Trigonal HfAl2Ru3 from first principles

HfAl2Ru3 was modelled from HfRu (Pm-3m) by replacing 66.7% of the Hf by Al in an ordered pattern.

How was it computed?
Structure relaxed by PBEsol in the program VASP.

Computing times, on virtual CPUs of a shared server
Method | k-points | One run
PBEsol (VASP) | 9×9×6 | 48 s on 1 CPU
One run is the wall time to compute the 6-atom cell from scratch, at fixed geometry with those k-points, plus any analysis of its bands, orbitals and charges, which differs between methods.

The plasma energy is the unscreened one, from the bands' slopes on the Fermi surface, which was sampled on a fine grid of its own, and not on the k-mesh. It is not the plasmon's energy, which is shifted by transitions between bands. Among metals that have been measured, Drude fits to optical data mostly come within 10% of such values for simple and noble metals. They are up to about 40% lower for transition metals and their compounds, and lower still for strongly correlated ones. The mean over directions is a root mean square. Spin-orbit coupling can matter with Hf: in tests on metals with 5d elements, it lowered the plasma energy by 5% typically and 17% at most. The product ρλ of resistivity and mean free path follows from the Fermi surface alone, which was sampled on a fine grid of its own, and not on the k-mesh. It assumes one mean free path λ for all electrons, and gives neither ρ nor λ by itself. The smaller it is, the less resistivity a thin film's or wire's surfaces add. As a guide to real films it is rough: among metals that have been measured, fits to resistivity against thickness match it for some, and are larger for most, at times tenfold. The mean over directions is a harmonic one. Spin-orbit coupling can matter with Hf: in tests on W and Pt, it raised ρλ by 10 to 25%.

Where are the atoms?
The crystal is trigonal, P-3m1 (No. 164), with a = 4.339 Å, c = 5.267 Å. Its sites are Ru 1b (0, 0, 1/2), 2d (2/3, 1/3, 0.182); Hf 1a (0, 0, 0); Al 2d (1/3, 2/3, 0.328).

What is known of its stability?
At 0 K, PBEsol finds no imaginary vibration at the zone centre. Its PBEsol energy of mixing from HfRu and AlRu in the Pm-3m structure is −19 meV/atom.

What does the calculation predict?
Property | PBEsol
Formation energy (eV/atom) | −0.706
Volume per atom (Å³) | 14.31
Drude plasma energy (mean over directions), in eV | 4.47
Resistivity times mean free path, ρλ (mean over directions), in 10⁻¹⁶ Ω m² | 11.3

It has no band gap in PBEsol, and the states at the Fermi level are mainly Ru d.